Relaxed structures: Ti2Sn

The amount of In in Ti2Sn was varied, by putting it in place of one Sn atom in cells of 36, 18 and 12 atoms. In each cell the atoms and the lattice relaxed.

In substituting for Sn in Ti2Sn (P63/mmc), 8.33% In, relaxed in PBEsol (Quantum ESPRESSO):
{"group": "P-62m", "cell": {"a": 8.126, "c": 11.133}, "sites": [["In", "1b", 0, 0, 0.5], ["Sn", "1a", 0, 0, 0], ["Sn", "2c", "1/3", "2/3", 0], ["Sn", "2d", "1/3", "2/3", 0.5], ["Sn", "6i", 0, 0.6675, 0.2504], ["Ti", "2e", 0, 0, 0.2492], ["Ti", "3f", 0, 0.6667, 0], ["Ti", "3g", 0, 0.6676, 0.5], ["Ti", "4h", "1/3", "2/3", 0.2497], ["Ti", "6i", 0, 0.3336, 0.1245], ["Ti", "6i", 0, 0.3346, 0.3742]]}

In substituting for Sn in Ti2Sn (P63/mmc), 16.7% In, relaxed in PBEsol (Quantum ESPRESSO):
{"group": "R32", "cell": {"a": 8.124, "c": 16.72}, "sites": [["In", "3a", 0, 0, 0], ["Sn", "6c", 0, 0, 0.3335], ["Sn", "9e", 0, 0.6659, 0.5], ["Ti", "3b", 0, 0, 0.5], ["Ti", "6c", 0, 0, 0.167], ["Ti", "9d", 0, 0.6676, 0], ["Ti", "18f", 0.0002, 0.3346, 0.0835]]}

In substituting for Sn in Ti2Sn (P63/mmc), 25% In, relaxed in PBEsol (Quantum ESPRESSO):
12
Lattice="4.6912 0 0 -2.3456 4.0627 0 0 0 11.1485" pbc="T T T"
Ti 2.346 1.354 1.378
Sn 0 2.708 1.405
Ti 0 0 2.758
In 2.346 1.354 4.181
Ti 0 2.708 4.181
Ti 0 0 5.603
Ti 2.346 1.354 6.984
Sn 0 2.708 6.957
Ti 0 0 8.375
Sn 2.346 1.354 9.755
Ti 0 2.708 9.755
Ti 0 0 11.135
